Relaxed structures: TiZrTaSe6

In a sheet of TiZrTaSe6, one Ti atom in 4 was replaced by Co, Cd or Sn. All runs used one cell of 36 atoms, in which the atoms and the in-plane lattice relaxed.

A sheet of TiZrTaSe6, relaxed in r2SCAN:
36
Lattice="12.5668 0 0 -6.2834 10.8832 0 0 0 16.2131" pbc="T T F"
Se 0.973 1.806 6.535
Se 7.257 1.806 6.535
Se -2.064 3.696 6.535
Se 4.219 3.696 6.535
Se 1.091 5.381 6.535
Se 7.374 5.381 6.535
Se -2.169 7.248 6.535
Se 4.115 7.248 6.535
Se -5.206 9.137 6.535
Se 1.078 9.137 6.535
Se -2.051 10.823 6.535
Se 4.233 10.823 6.535
Ti 0 0 8.107
Ti 6.283 0 8.107
Zr 3.142 1.814 8.107
Zr 9.425 1.814 8.107
Ta 0 3.628 8.107
Ta 6.283 3.628 8.107
Ti -3.142 5.442 8.107
Ti 3.142 5.442 8.107
Zr 0 7.255 8.107
Zr 6.283 7.255 8.107
Ta -3.142 9.069 8.107
Ta 3.142 9.069 8.107
Se -0.973 1.806 9.678
Se 5.31 1.806 9.678
Se 2.064 3.696 9.678
Se 8.347 3.696 9.678
Se -1.091 5.381 9.678
Se 5.193 5.381 9.678
Se -4.115 7.248 9.678
Se 2.169 7.248 9.678
Se -1.078 9.137 9.678
Se 5.206 9.137 9.678
Se -4.233 10.823 9.678
Se 2.051 10.823 9.678

A sheet of TiZrTaSe6, relaxed in PBEsol:
36
Lattice="12.2629 0 0 -6.1314 10.62 0 0 0 16.2131" pbc="T T F"
Se 0.952 1.753 6.504
Se 7.084 1.753 6.504
Se -2.024 3.609 6.504
Se 4.108 3.609 6.504
Se 1.071 5.258 6.504
Se 7.203 5.258 6.504
Se -2.113 7.063 6.504
Se 4.018 7.063 6.504
Se -5.089 8.919 6.504
Se 1.042 8.919 6.504
Se -1.995 10.568 6.504
Se 4.137 10.568 6.504
Ti 0 0 8.107
Ti 6.131 0 8.107
Zr 3.066 1.77 8.107
Zr 9.197 1.77 8.107
Ta 0 3.54 8.107
Ta 6.131 3.54 8.107
Ti -3.066 5.31 8.107
Ti 3.066 5.31 8.107
Zr 0 7.08 8.107
Zr 6.131 7.08 8.107
Ta -3.066 8.85 8.107
Ta 3.066 8.85 8.107
Se -0.952 1.753 9.709
Se 5.179 1.753 9.709
Se 2.024 3.609 9.709
Se 8.155 3.609 9.709
Se -1.071 5.258 9.709
Se 5.06 5.258 9.709
Se -4.018 7.063 9.709
Se 2.113 7.063 9.709
Se -1.042 8.919 9.709
Se 5.089 8.919 9.709
Se -4.137 10.568 9.709
Se 1.995 10.568 9.709

Co substituting for Ti in a sheet of TiZrTaSe6, 1 in 4, relaxed in r2SCAN:
36
Lattice="12.5527 0 0 -6.2764 10.871 0 0 0 16.2131" pbc="T T F"
Se 7.259 1.803 6.545
Se -2.069 3.697 6.539
Se 4.208 3.683 6.545
Se 1.088 5.368 6.524
Se 7.362 5.385 6.545
Se -2.171 7.245 6.524
Se 4.109 7.23 6.539
Se 1.084 9.129 6.524
Se -2.04 10.815 6.539
Se 0.899 1.735 6.605
Se -5.223 9.225 6.605
Se 4.324 10.782 6.605
Co 0 0 8.107
Ti 6.276 0.02 8.107
Zr 3.078 1.777 8.107
Zr 9.475 1.777 8.107
Ta 6.276 3.624 8.107
Ta 0 3.655 8.107
Ti 3.155 5.426 8.107
Ti 9.398 5.426 8.107
Zr 0 7.247 8.107
Zr 6.276 7.317 8.107
Ta -3.111 9.044 8.107
Ta 3.111 9.044 8.107
Se -0.899 1.735 9.608
Se 5.223 9.225 9.608
Se -4.324 10.782 9.608
Se 5.293 1.803 9.668
Se 2.069 3.697 9.674
Se 8.345 3.683 9.668
Se -1.088 5.368 9.689
Se 5.191 5.385 9.668
Se -4.109 7.23 9.674
Se 2.171 7.245 9.689
Se -1.084 9.129 9.689
Se 2.04 10.815 9.674

Co substituting for Ti in a sheet of TiZrTaSe6, 1 in 4, relaxed in PBEsol:
36
Lattice="12.2311 0 0 -6.1155 10.5924 0 0 0 16.2131" pbc="T T F"
Se 7.075 1.74 6.522
Se -2.025 3.601 6.505
Se 4.085 3.595 6.522
Se 1.06 5.24 6.478
Se 7.187 5.257 6.522
Se 4.009 7.038 6.505
Se -2.108 7.055 6.478
Se 1.048 8.89 6.478
Se -1.984 10.546 6.505
Se 0.852 1.674 6.57
Se -5.092 9.017 6.57
Se 4.239 10.493 6.57
Co 0 0 8.107
Ti 6.116 0.025 8.107
Zr 2.957 1.707 8.107
Zr 9.274 1.707 8.107
Ta 6.116 3.531 8.107
Ta 0 3.614 8.107
Ti 3.08 5.284 8.107
Ti 9.151 5.284 8.107
Zr 0 7.062 8.107
Zr 6.116 7.178 8.107
Ta -2.986 8.786 8.107
Ta 2.986 8.786 8.107
Se -0.852 1.674 9.644
Se 5.092 9.017 9.644
Se -4.239 10.493 9.644
Se 5.156 1.74 9.691
Se 2.025 3.601 9.708
Se 8.146 3.595 9.691
Se -1.06 5.24 9.735
Se 5.044 5.257 9.691
Se -4.009 7.038 9.708
Se 2.108 7.055 9.735
Se -1.048 8.89 9.735
Se 1.984 10.546 9.708

Cd substituting for Ti in a sheet of TiZrTaSe6, 1 in 4, relaxed in r2SCAN:
36
Lattice="12.7404 0 0 -6.3702 11.0335 0 0 0 16.2131" pbc="T T F"
Se 1.07 2.01 6.48
Se -5.165 9.102 6.48
Se 4.095 10.956 6.48
Se 7.335 1.836 6.57
Se -2.087 3.745 6.559
Se 4.293 3.763 6.57
Se 7.483 5.434 6.57
Se 1.121 5.491 6.564
Se -2.175 7.317 6.564
Se 4.17 7.354 6.559
Se 1.054 9.259 6.564
Se -2.083 10.968 6.559
Cd 0 0 8.107
Zr 3.179 1.835 8.107
Zr 9.562 1.835 8.107
Ta 0 3.634 8.107
Ta 6.37 3.678 8.107
Ti -3.157 5.533 8.107
Ti 3.157 5.533 8.107
Zr 0 7.356 8.107
Zr 6.37 7.363 8.107
Ta -3.223 9.217 8.107
Ta 3.223 9.217 8.107
Ti 0 11.001 8.107
Se 5.405 1.836 9.643
Se 8.447 3.763 9.643
Se 5.258 5.434 9.643
Se -1.121 5.491 9.649
Se 2.175 7.317 9.649
Se -1.054 9.259 9.649
Se -1.07 2.01 9.733
Se 2.087 3.745 9.654
Se -4.17 7.354 9.654
Se 5.165 9.102 9.733
Se -4.095 10.956 9.733
Se 2.083 10.968 9.654

Cd substituting for Ti in a sheet of TiZrTaSe6, 1 in 4, relaxed in PBEsol:
36
Lattice="12.454 0 0 -6.227 10.7855 0 0 0 16.2131" pbc="T T F"
Se 7.178 1.788 6.543
Se 1.045 1.964 6.45
Se -2.049 3.665 6.533
Se 4.187 3.675 6.543
Se 7.317 5.322 6.543
Se 1.109 5.378 6.534
Se -2.124 7.136 6.534
Se 4.077 7.179 6.533
Se -5.048 8.898 6.45
Se 1.015 9.056 6.534
Se -2.029 10.727 6.533
Se 4.003 10.709 6.45
Cd 0 0 8.107
Zr 3.113 1.797 8.107
Zr 9.341 1.797 8.107
Ta 0 3.56 8.107
Ta 6.227 3.595 8.107
Ti -3.082 5.411 8.107
Ti 3.082 5.411 8.107
Zr 0 7.19 8.107
Zr 6.227 7.191 8.107
Ta -3.144 9.006 8.107
Ta 3.144 9.006 8.107
Ti 0 10.749 8.107
Se 5.276 1.788 9.67
Se 2.049 3.665 9.681
Se 8.267 3.675 9.67
Se 5.137 5.322 9.67
Se -1.109 5.378 9.679
Se 2.124 7.136 9.679
Se -4.077 7.179 9.681
Se -1.015 9.056 9.679
Se 2.029 10.727 9.681
Se -1.045 1.964 9.763
Se 5.048 8.898 9.763
Se -4.003 10.709 9.763

Sn substituting for Ti in a sheet of TiZrTaSe6, 1 in 4, relaxed in r2SCAN:
36
Lattice="12.7728 0 0 -6.3864 11.0616 0 0 0 16.2131" pbc="T T F"
Se 1.052 2.014 6.543
Se 1.13 5.519 6.537
Se -2.172 7.324 6.537
Se -5.168 9.144 6.543
Se 1.042 9.281 6.537
Se 4.116 10.966 6.543
Se 7.348 1.838 6.563
Se -2.097 3.767 6.562
Se 4.304 3.779 6.563
Se 7.507 5.444 6.563
Se 4.172 7.362 6.562
Se -2.075 10.994 6.562
Sn 0 0 8.107
Zr 3.232 1.866 8.107
Zr 9.54 1.866 8.107
Ta 6.386 3.687 8.107
Ta 0 3.767 8.107
Ti -3.159 5.551 8.107
Ti 3.159 5.551 8.107
Zr 6.386 7.329 8.107
Zr 0 7.374 8.107
Ta -3.124 9.178 8.107
Ta 3.124 9.178 8.107
Ti 0 11.022 8.107
Se 5.425 1.838 9.65
Se -1.052 2.014 9.67
Se 2.097 3.767 9.651
Se 8.468 3.779 9.65
Se 5.265 5.444 9.65
Se -1.13 5.519 9.676
Se 2.172 7.324 9.676
Se -4.172 7.362 9.651
Se 5.168 9.144 9.67
Se -1.042 9.281 9.676
Se -4.116 10.966 9.67
Se 2.075 10.994 9.651

Sn substituting for Ti in a sheet of TiZrTaSe6, 1 in 4, relaxed in PBEsol:
36
Lattice="12.4966 0 0 -6.2483 10.8224 0 0 0 16.2131" pbc="T T F"
Se 7.187 1.785 6.543
Se 1.024 1.964 6.524
Se -2.059 3.69 6.541
Se 4.201 3.705 6.543
Se 7.357 5.332 6.543
Se 1.108 5.405 6.494
Se -2.121 7.16 6.494
Se 4.082 7.194 6.541
Se -5.06 8.953 6.524
Se 1.013 9.079 6.494
Se 4.035 10.727 6.524
Se -2.023 10.761 6.541
Sn 0 0 8.107
Zr 3.155 1.821 8.107
Zr 9.342 1.821 8.107
Ta 6.248 3.607 8.107
Ta 0 3.744 8.107
Ti -3.088 5.432 8.107
Ti 3.088 5.432 8.107
Zr 0 7.215 8.107
Zr 6.248 7.18 8.107
Ta -3.006 8.95 8.107
Ta 3.006 8.95 8.107
Ti 0 10.78 8.107
Se 5.309 1.785 9.67
Se -1.024 1.964 9.689
Se 2.059 3.69 9.672
Se 8.296 3.705 9.67
Se 5.14 5.332 9.67
Se -1.108 5.405 9.719
Se -4.082 7.194 9.672
Se 2.121 7.16 9.719
Se 5.06 8.953 9.689
Se -1.013 9.079 9.719
Se -4.035 10.727 9.689
Se 2.023 10.761 9.672
